Relaxed structures: Cu2GeS3

Films of Cu2GeS3 with (100) faces were cut to different thicknesses. Each has the bulk's composition, and bare surfaces. The in-plane lattice was held at the bulk's, and all atoms relaxed.

The (100) surface of Cu2GeS3 (Imm2), 3.7 Å film, relaxed in r2SCAN:
12
Lattice="11.1034 0 0 0 5.2763 0 0 0 14.8723" pbc="T T F"
S 3.681 1.494 6.246
S 7.423 1.494 6.246
S 0 1.406 6.604
Ge 5.552 2.347 6.947
Cu 1.923 2.429 7.204
Cu 9.18 2.429 7.204
Cu 3.628 5.067 7.668
Cu 7.475 5.067 7.668
Ge 0 4.985 7.926
S 5.552 4.044 8.269
S 1.871 4.132 8.626
S 9.233 4.132 8.626

The (100) surface of Cu2GeS3 (Imm2), 3.7 Å film, relaxed in PBEsol:
12
Lattice="11.0333 0 0 0 5.2142 0 0 0 14.8723" pbc="T T F"
S 3.63 1.468 6.233
S 7.403 1.468 6.233
S 0 1.406 6.589
Ge 5.517 2.308 6.947
Cu 1.904 2.406 7.206
Cu 9.129 2.406 7.206
Cu 3.613 5.013 7.666
Cu 7.42 5.013 7.666
Ge 0 4.915 7.925
S 5.517 4.013 8.283
S 1.887 4.075 8.64
S 9.147 4.075 8.64

The (100) surface of Cu2GeS3 (Imm2), 5.6 Å film, relaxed in r2SCAN:
18
Lattice="11.1034 0 0 0 5.2763 0 0 0 16.7446" pbc="T T F"
S 3.666 1.311 6.26
S 7.437 1.311 6.26
S 0 1.258 6.476
Ge 5.552 2.121 6.947
Cu 1.868 2.385 7.01
Cu 9.236 2.385 7.01
Ge 0 0.099 8.372
Cu 3.587 0.485 8.372
Cu 7.516 0.485 8.372
S 5.552 3.897 8.372
S 1.904 4.144 8.372
S 9.199 4.144 8.372
Cu 1.868 2.385 9.734
Cu 9.236 2.385 9.734
Ge 5.552 2.121 9.798
S 0 1.258 10.268
S 3.666 1.311 10.485
S 7.437 1.311 10.485

The (100) surface of Cu2GeS3 (Imm2), 5.6 Å film, relaxed in PBEsol:
18
Lattice="11.0333 0 0 0 5.2142 0 0 0 16.7446" pbc="T T F"
S 3.628 1.288 6.262
S 7.406 1.288 6.262
S 0 1.264 6.462
Ge 5.517 2.093 7.002
Cu 1.864 2.348 7.022
Cu 9.169 2.348 7.022
Ge 0 0.116 8.372
Cu 3.624 0.435 8.372
Cu 7.409 0.435 8.372
S 5.517 3.962 8.372
S 1.908 4.088 8.372
S 9.125 4.088 8.372
Ge 5.517 2.093 9.743
Cu 1.864 2.348 9.723
Cu 9.169 2.348 9.723
S 0 1.264 10.282
S 3.628 1.288 10.482
S 7.406 1.288 10.482

The (100) surface of Cu2GeS3 (Imm2), 7.5 Å film, relaxed in r2SCAN:
24
Lattice="11.1034 0 0 0 5.2763 0 0 0 18.6168" pbc="T T F"
S 3.709 1.311 6.239
S 7.395 1.311 6.239
S 0 1.311 6.42
Cu 1.916 2.33 7.012
Cu 9.187 2.33 7.012
Ge 5.552 1.987 7.16
Ge 0 0.009 8.162
Cu 3.751 0.282 8.286
Cu 7.352 0.282 8.286
S 5.552 3.878 8.442
S 1.888 4.083 8.36
S 9.216 4.083 8.36
S 0 1.24 10.175
S 3.664 1.445 10.257
S 7.439 1.445 10.257
Cu 1.8 2.92 10.331
Cu 9.303 2.92 10.331
Ge 5.552 2.647 10.455
Ge 0 4.625 11.457
Cu 3.635 4.969 11.605
Cu 7.468 4.969 11.605
S 5.552 3.949 12.197
S 1.843 3.949 12.377
S 9.261 3.949 12.377

The (100) surface of Cu2GeS3 (Imm2), 7.5 Å film, relaxed in PBEsol:
24
Lattice="11.0333 0 0 0 5.2142 0 0 0 18.6168" pbc="T T F"
S 3.67 1.279 6.256
S 7.363 1.279 6.256
S 0 1.319 6.403
Cu 1.901 2.294 7.039
Cu 9.133 2.294 7.039
Ge 5.517 1.962 7.196
Ge 0 0.027 8.166
Cu 3.727 0.26 8.296
Cu 7.306 0.26 8.296
S 5.517 3.885 8.449
S 1.893 4.032 8.377
S 9.14 4.032 8.377
S 0 1.278 10.168
S 3.624 1.425 10.24
S 7.41 1.425 10.24
Cu 1.789 2.867 10.321
Cu 9.244 2.867 10.321
Ge 5.517 2.634 10.451
Ge 0 4.569 11.421
Cu 3.616 4.901 11.578
Cu 7.417 4.901 11.578
S 5.517 3.926 12.214
S 1.847 3.886 12.361
S 9.186 3.886 12.361

The (100) surface of Cu2GeS3 (Imm2), 9.4 Å film, relaxed in r2SCAN:
30
Lattice="11.1034 0 0 0 5.2763 0 0 0 20.4891" pbc="T T F"
S 3.671 1.314 6.189
S 7.432 1.314 6.189
S 0 1.257 6.55
Ge 5.552 1.924 7.083
Cu 1.908 2.309 7.07
Cu 9.196 2.309 7.07
Cu 3.72 0.292 8.223
Cu 7.383 0.292 8.223
S 5.552 3.863 8.344
Ge 0 5.245 8.32
S 1.914 4.074 8.396
S 9.189 4.074 8.396
S 0 1.333 10.245
S 3.729 1.33 10.245
S 7.375 1.33 10.245
Ge 5.552 2.599 10.245
Cu 1.862 2.709 10.245
Cu 9.242 2.709 10.245
S 5.552 3.863 12.145
S 1.914 4.074 12.093
S 9.189 4.074 12.093
Ge 0 5.245 12.169
Cu 3.72 0.292 12.266
Cu 7.383 0.292 12.266
Ge 5.552 1.924 13.406
Cu 1.908 2.309 13.419
Cu 9.196 2.309 13.419
S 0 1.257 13.939
S 3.671 1.314 14.3
S 7.432 1.314 14.3

The (100) surface of Cu2GeS3 (Imm2), 9.4 Å film, relaxed in PBEsol:
30
Lattice="11.0333 0 0 0 5.2142 0 0 0 20.4891" pbc="T T F"
S 3.634 1.283 6.215
S 7.4 1.283 6.215
S 0 1.252 6.549
Ge 5.517 1.919 7.113
Cu 1.895 2.259 7.111
Cu 9.138 2.259 7.111
Cu 3.706 0.275 8.245
Cu 7.327 0.275 8.245
S 5.517 3.881 8.346
Ge 0 5.187 8.335
S 1.925 4.018 8.414
S 9.109 4.018 8.414
S 3.691 1.313 10.245
S 7.342 1.313 10.245
S 0 1.351 10.245
Ge 5.517 2.594 10.245
Cu 1.856 2.673 10.245
Cu 9.177 2.673 10.245
S 5.517 3.881 12.144
S 1.925 4.018 12.075
S 9.109 4.018 12.075
Cu 3.706 0.275 12.244
Cu 7.327 0.275 12.244
Ge 0 5.187 12.155
Ge 5.517 1.919 13.376
Cu 1.895 2.259 13.378
Cu 9.138 2.259 13.378
S 0 1.252 13.94
S 3.634 1.283 14.274
S 7.4 1.283 14.274
